Relaxed structures: Sr2CuFeO3S

In Sr2CuFeO3S, every Sr atom was replaced by Ba or Pb. Each began in the structure of Sr2CuFeO3S, and the atoms and the lattice relaxed within its symmetry.

Sr2CuFeO3S (P4/nmm), spin-polarized, relaxed in PBEsol (VASP):
{"group": "P4/nmm", "origin": 2, "cell": {"a": 3.844, "c": 15.536}, "sites": [["Cu", "2a", 0.25, 0.75, 0], ["Fe", "2c", 0.25, 0.25, 0.3071], ["O", "2c", 0.25, 0.25, 0.4306], ["O", "4f", 0.25, 0.75, 0.2884], ["S", "2c", 0.25, 0.25, 0.0898], ["Sr", "2c", 0.25, 0.25, 0.5886], ["Sr", "2c", 0.25, 0.25, 0.8167]]}

Ba2CuFeO3S (P4/nmm), held on the lattice of Sr2CuFeO3S, spin-polarized, relaxed in PBEsol (VASP):
{"group": "P4/nmm", "origin": 2, "cell": {"a": 3.844, "c": 15.536}, "sites": [["Ba", "2c", 0.25, 0.25, 0.589], ["Ba", "2c", 0.25, 0.25, 0.8253], ["Cu", "2a", 0.25, 0.75, 0], ["Fe", "2c", 0.25, 0.25, 0.3025], ["O", "2c", 0.25, 0.25, 0.4248], ["O", "4f", 0.25, 0.75, 0.2858], ["S", "2c", 0.25, 0.25, 0.0835]]}
